Crystal record: Ta2VN3 (Amm2)

This crystal was modelled from Ta2WN3 (Amm2; itself made from TaN by substitution) by replacing W by V.

r2SCAN: meta-GGA DFT (our DFT code), gave the structure
PBEsol: plane-wave DFT (our DFT code), relaxed for itself
SevenNet-0: machine-learned potential, relaxed for itself

Computing times, on virtual CPUs of a shared AMD EPYC server
Method | k-points | One run
r2SCAN (our DFT code) | 13×13×13 | 2 min on 1 CPU
PBEsol (our DFT code) | 13×13×13 | 75 s on 1 CPU
OFR2 (VASP) | 13×13×13 | not given
LAK (VASP) | 13×13×13 | not given
HSE06 (our DFT code) | 11×11×11 | 48 s on 8 CPUs
HISS+SOC (our DFT code) | 11×11×11 | 4.1 min on 16 CPUs
SevenNet-0 | n/a | under 1 s on 1 CPU
PBEsol+DMFT (w2dynamics) | 12×12×12 | not given
One run is the wall time to compute the 6-atom cell from scratch, at fixed geometry with those k-points, plus any analysis of its bands, orbitals and charges, which differs between methods. DMFT's k-points and times are for primitive cells, which can have fewer atoms, and one run covers its bands and all the iterations of its loop.

The density of states is a broadened average over interpolated bands, and can be 20% or more from the value at the Fermi level itself.

data_Ta2VN3
_symmetry_space_group_name_H-M 'Amm2'
_symmetry_Int_Tables_number 38
_cell_length_a 2.816
_cell_length_b 2.89
_cell_length_c 14.874
_cell_angle_alpha 90
_cell_angle_beta 90
_cell_angle_gamma 90
loop_
_atom_site_label
_atom_site_fract_x
_atom_site_fract_y
_atom_site_fract_z
N1 0 0 0.1115
N2 0 0 0.7809
N3 0 0 0.4409
Ta1 0.5 0 0.9969
Ta2 0.5 0 0.6705
V1 0.5 0 0.3327

Property | r2SCAN | PBEsol | SevenNet-0
Formation energy (eV/atom) | −1.290 | −1.294 | −0.969
Volume per atom (Å³) | 10.09 | 9.94 | 10.42
Bulk modulus (GPa) | n/a | 351 | 317
Density of states at E_F (states/eV per atom) | 0.07 | 0.11 | n/a
Shear modulus (GPa) | n/a | 252 | 130
Debye temperature from elasticity (K) | n/a | 683 | 501
Highest phonon at Γ (cm⁻¹) | n/a | 636 | 545

It has no band gap in r2SCAN, and the states at the Fermi level are mainly V d and Ta d. It has none in HSE06 or HISS+SOC either. Dynamical mean-field theory (PBEsol+DMFT in w2dynamics; U = 5.8 eV and J = 0.64 eV on V d; a static U of 6 eV on N p) describes the paramagnet at 600 K. Such results depend on U and J, and some true Mott insulators stay metals. The paramagnet is a Fermi liquid. It has a mass enhancement of 1.2 and no large unscreened d moment.

At 0 K, PBEsol finds no imaginary vibration at the zone centre.